Relaxed structures from a DFT study of Zn on B's site in BN (P63/mmc)

They can include metastable forms and reference structures, such as a clean host or a free molecule. Learned potentials proposed many of the starting structures, and made any amorphous part.

A periodic cell (B47N48Zn, charge -2, net moment 1 μB), relaxed in DD-RSH-CAM:
96
Lattice="3.7508 -6.4965 6.5286 -7.5016 0 6.5286 -5.001 -8.662 0" pbc="T T T"
B -3.712 -9.372 1.538
N -3.596 -7.99 1.467
N 0.004 -1.437 1.519
B -1.282 -0.711 1.53
N -1.25 -3.614 1.649
B -0.002 -2.871 1.589
N -2.525 -1.467 1.622
B -2.453 -7.252 1.703
B -1.26 -5.06 1.713
N -3.75 -3.6 1.731
B -2.506 -2.892 1.653
N -2.503 -5.775 1.849
B -3.758 -5.013 2.031
N -5.002 -5.566 2.563
B -5 -5.771 4.213
N -5.001 -7.237 4.623
B -6.234 -7.936 4.745
N -6.266 -5.05 4.695
N -3.732 -5.049 4.697
B -8.747 -7.939 4.847
B -3.769 -7.937 4.752
N -7.501 -7.221 4.795
N -2.502 -7.221 4.809
B -7.491 -5.77 4.795
B -2.509 -5.77 4.802
B -6.254 -3.63 4.8
B -3.743 -3.629 4.807
N -4.998 -2.896 4.807
B -4.997 -1.457 4.841
B -3.746 -12.268 4.911
N -5.001 -11.552 4.897
B -7.497 -10.107 4.875
B -5.001 -10.106 4.867
B -2.509 -10.112 4.916
N -8.751 -9.388 4.86
N -6.25 -9.386 4.858
N -3.755 -9.386 4.866
N -1.253 -9.387 4.929
B -1.26 -7.943 4.88
N -0.002 -7.221 4.894
B 0.001 -5.775 4.898
N -1.246 -5.054 4.9
N 1.252 -5.056 4.891
B -1.248 -3.612 4.895
N -2.496 -2.888 4.893
N -2.51 -11.547 4.952
B -1.251 -12.282 5.157
Zn -1.245 -13.338 7.429
N -2.647 -14.488 7.988
N -3.756 -7.947 8.122
B -4.998 -7.224 8.128
B -2.512 -7.225 8.139
N -5.01 -5.784 8.134
B -6.256 -5.052 8.139
B -3.764 -5.063 8.138
N -6.251 -3.611 8.132
N -3.745 -3.626 8.149
B -3.791 -13.752 8.221
N -6.25 -12.284 8.199
B -7.495 -11.566 8.175
N -9.974 -10.136 8.169
N -7.48 -10.124 8.182
N -4.998 -10.121 8.198
B -8.731 -9.404 8.198
B -6.238 -9.396 8.177
B -3.755 -9.389 8.174
B -1.256 -9.386 8.235
N -6.235 -7.95 8.163
N -1.271 -7.949 8.159
B -7.477 -7.226 8.207
B -0.019 -7.232 8.177
N -7.498 -5.779 8.182
N -2.523 -5.785 8.151
N -0.057 -5.792 8.24
B -1.277 -5.067 8.205
B -4.99 -2.9 8.153
B -4.986 -11.569 8.254
N -2.514 -10.094 8.259
N -8.692 -7.961 8.259
N -3.745 -12.279 8.373
B -2.495 -11.512 8.557
B -7.499 -14.449 11.386
N -8.751 -13.742 11.407
N -6.251 -13.717 11.402
B -6.254 -12.267 11.439
N -5.001 -11.55 11.42
B -5.002 -10.11 11.423
N -6.253 -9.386 11.433
N -3.752 -9.389 11.403
B -6.255 -7.945 11.416
B -3.751 -7.95 11.39
N -5.003 -7.229 11.378
N -2.498 -7.231 11.36
B -5 -5.786 11.395
N -7.493 -11.547 11.487
B -7.503 -10.116 11.463

A periodic cell (B47N48Zn, charge -3), relaxed in DD-RSH-CAM:
96
Lattice="3.7508 -6.4965 6.5286 -7.5016 0 6.5286 -5.001 -8.662 0" pbc="T T T"
N -3.622 -7.981 1.509
N 0.001 -1.44 1.529
B -1.278 -0.701 1.546
B -3.719 -9.364 1.554
N -1.25 -3.614 1.647
B -2.51 -2.897 1.645
B -0.001 -2.872 1.588
N -2.525 -1.468 1.618
B -2.47 -7.253 1.718
B -1.267 -5.06 1.714
N -3.754 -3.604 1.719
N -2.502 -5.779 1.862
B -3.773 -5.027 2.028
N -5.001 -5.538 2.645
B -4.999 -5.759 4.23
N -5.002 -7.235 4.648
N -6.269 -5.049 4.74
N -3.727 -5.048 4.744
B -8.753 -7.935 4.846
B -6.235 -7.933 4.755
B -3.771 -7.937 4.76
N -7.503 -7.22 4.807
N -2.501 -7.221 4.821
B -7.494 -5.767 4.811
B -2.506 -5.77 4.824
B -6.256 -3.631 4.812
B -3.741 -3.63 4.826
N -4.997 -2.898 4.812
B -5 -1.458 4.824
B -3.735 -12.261 4.911
N -5.004 -11.55 4.884
B -7.498 -10.104 4.873
B -5.001 -10.106 4.862
B -2.51 -10.126 4.928
N -8.752 -9.388 4.852
N -6.252 -9.385 4.858
N -3.758 -9.385 4.86
N -1.254 -9.386 4.942
B -1.259 -7.949 4.883
N -0.001 -7.222 4.882
B 0.011 -5.774 4.895
N -1.241 -5.054 4.91
N 1.256 -5.057 4.881
B -1.245 -3.611 4.895
N -2.495 -2.885 4.897
N -2.516 -11.544 4.983
B -1.252 -12.31 5.386
Zn -1.248 -13.272 7.351
N -2.624 -14.477 8.034
N -1.266 -7.95 8.147
N -3.755 -7.949 8.112
B -4.998 -7.225 8.118
B -2.509 -7.229 8.128
N -5.01 -5.784 8.121
N -2.522 -5.788 8.137
B -6.259 -5.055 8.131
B -3.762 -5.063 8.133
N -6.251 -3.615 8.126
N -3.743 -3.625 8.133
B -4.99 -2.901 8.148
B -3.779 -13.753 8.237
N -6.248 -12.287 8.193
B -7.492 -11.568 8.171
N -9.974 -10.135 8.162
N -7.484 -10.125 8.173
N -4.996 -10.12 8.192
N -2.51 -10.1 8.243
B -8.734 -9.4 8.191
B -6.239 -9.401 8.17
B -3.748 -9.394 8.164
B -1.256 -9.39 8.219
N -8.697 -7.958 8.246
N -6.234 -7.955 8.151
B -7.479 -7.229 8.197
B -0.014 -7.231 8.168
N -7.502 -5.782 8.176
N -0.053 -5.792 8.228
B -1.274 -5.069 8.195
B -4.982 -11.57 8.256
N -3.747 -12.281 8.385
B -2.477 -11.529 8.548
B -7.513 -14.445 11.334
N -8.751 -13.749 11.321
N -5.003 -7.235 11.326
N -2.496 -7.236 11.315
B -4.986 -5.783 11.338
N -6.254 -13.719 11.398
B -6.266 -12.261 11.444
N -5.002 -11.549 11.418
B -5.003 -10.112 11.412
N -6.251 -9.386 11.411
N -3.753 -9.388 11.393
B -3.75 -7.95 11.351
B -6.253 -7.948 11.387
N -7.489 -11.544 11.52
B -7.503 -10.129 11.47

A periodic cell (B47N48Zn, net moment 1 μB), relaxed in DD-RSH-CAM:
96
Lattice="3.7508 -6.4965 6.5286 -7.5016 0 6.5286 -5.001 -8.662 0" pbc="T T T"
N -3.633 -8.048 1.543
B -2.482 -7.256 1.62
N -2.511 -5.785 1.592
B -1.266 -5.071 1.641
B -3.769 -5.023 1.589
B -3.693 -9.423 1.666
N -3.746 -3.579 1.715
N -1.253 -3.623 1.674
B -2.5 -2.897 1.705
B 0.001 -2.909 1.684
N -2.511 -1.457 1.717
N 0.015 -1.471 1.704
B -1.244 -0.788 1.714
N -2.502 -11.547 4.836
B -3.755 -12.267 4.854
N -5 -11.55 4.885
B -7.498 -10.107 4.899
B -5 -10.104 4.885
B -2.503 -10.098 4.862
N -8.75 -9.385 4.887
N -6.25 -9.383 4.892
N -3.751 -9.382 4.882
N -1.251 -9.382 4.878
B -8.744 -7.943 4.872
B -6.247 -7.939 4.893
B -3.753 -7.937 4.88
B -1.255 -7.939 4.884
N -7.5 -7.218 4.879
N -5.001 -7.217 4.897
N -2.501 -7.218 4.891
N -0.001 -7.218 4.887
B -7.499 -5.774 4.882
B -5.001 -5.776 4.889
B -2.504 -5.776 4.891
B -0.008 -5.777 4.874
N -6.252 -5.052 4.893
N -3.751 -5.053 4.9
N -1.251 -5.053 4.894
N 1.248 -5.053 4.852
B -6.25 -3.611 4.889
B -3.749 -3.612 4.899
B -1.251 -3.61 4.895
N -5 -2.888 4.897
N -2.499 -2.888 4.906
B -4.994 -1.45 4.878
Zn -1.226 -13.734 7.055
N -1.282 -12.097 7.944
N -2.675 -14.535 8.072
B -2.501 -11.476 8.14
B -3.81 -13.672 8.211
N -6.252 -12.264 8.186
N -3.759 -12.242 8.194
B -7.498 -11.551 8.187
B -5.005 -11.532 8.197
N -9.962 -10.158 8.239
N -7.486 -10.114 8.192
N -5.003 -10.091 8.198
N -2.52 -10.041 8.25
B -8.733 -9.398 8.214
B -6.247 -9.379 8.189
B -3.762 -9.35 8.222
B -1.25 -9.362 8.237
N -8.716 -7.956 8.22
N -6.241 -7.938 8.187
N -3.754 -7.915 8.202
N -1.25 -7.921 8.223
B -7.49 -7.226 8.195
B -5.002 -7.209 8.184
B -2.501 -7.209 8.201
B -0.005 -7.212 8.227
N -7.505 -5.783 8.18
N -5.006 -5.772 8.182
N -2.508 -5.772 8.188
N -0.031 -5.765 8.211
B -6.261 -5.059 8.181
B -3.755 -5.059 8.175
B -1.271 -5.039 8.189
N -6.247 -3.623 8.194
N -3.739 -3.627 8.19
B -4.986 -2.916 8.209
B -7.477 -14.451 11.366
N -6.248 -13.715 11.367
B -6.248 -12.268 11.38
B -8.753 -12.242 11.37
N -7.501 -11.547 11.364
N -5.001 -11.549 11.402
B -7.504 -10.099 11.394
B -5.002 -10.106 11.409
N -6.252 -9.383 11.408
N -3.751 -9.383 11.412
B -6.258 -7.944 11.4
B -3.75 -7.946 11.385
N -5.002 -7.22 11.381
N -2.498 -7.222 11.372
B -5.025 -5.788 11.365
N -8.751 -13.716 11.455
